Relaxed structures: Ga2AlP3

One point defect at a time was put into Ga2AlP3: P vacancy (site 4 of 6); Al vacancy (site 1 of 2). The perfect cell has 36 atoms. Its lattice was held, and the atoms relaxed.

A neutral P vacancy (site 4 of 6) in Ga2AlP3 (P3m1), 36-atom cell, spin-polarized, relaxed in PBE (VASP):
{"group": "P31m", "cell": {"a": 6.724, "c": 19.173}, "sites": [["Al", "1a", 0, 0, 0.0003], ["Al", "2b", "1/3", "2/3", 0.9982], ["Al", "3c", 0, 0.6699, 0.8309], ["Ga", "1a", 0, 0, 0.3319], ["Ga", "1a", 0, 0, 0.6566], ["Ga", "2b", "1/3", "2/3", 0.3379], ["Ga", "2b", "1/3", "2/3", 0.6646], ["Ga", "3c", 0, 0.6644, 0.1672], ["Ga", "3c", 0, 0.6911, 0.5054], ["P", "1a", 0, 0, 0.2074], ["P", "1a", 0, 0, 0.875], ["P", "2b", "1/3", "2/3", 0.2111], ["P", "2b", "1/3", "2/3", 0.5415], ["P", "2b", "1/3", "2/3", 0.8723], ["P", "3c", 0, 0.6651, 0.0411], ["P", "3c", 0, 0.6703, 0.7051], ["P", "3c", 0, 0.6728, 0.3788]]}

A neutral Al vacancy (site 1 of 2) in Ga2AlP3 (P3m1), 36-atom cell, spin-polarized, relaxed in PBE (VASP):
{"group": "P31m", "cell": {"a": 6.724, "c": 19.173}, "sites": [["Al", "2b", "1/3", "2/3", 0.8332], ["Al", "3c", 0, 0.3322, 0.997], ["Ga", "1a", 0, 0, 0.1652], ["Ga", "1a", 0, 0, 0.4999], ["Ga", "2b", "1/3", "2/3", 0.1648], ["Ga", "2b", "1/3", "2/3", 0.5016], ["Ga", "3c", 0, 0.3259, 0.6696], ["Ga", "3c", 0, 0.334, 0.3329], ["P", "1a", 0, 0, 0.0409], ["P", "1a", 0, 0, 0.3748], ["P", "1a", 0, 0, 0.7168], ["P", "2b", "1/3", "2/3", 0.0397], ["P", "2b", "1/3", "2/3", 0.3759], ["P", "2b", "1/3", "2/3", 0.7084], ["P", "3c", 0, 0.3287, 0.8734], ["P", "3c", 0, 0.3314, 0.5431], ["P", "3c", 0, 0.3339, 0.2078]]}
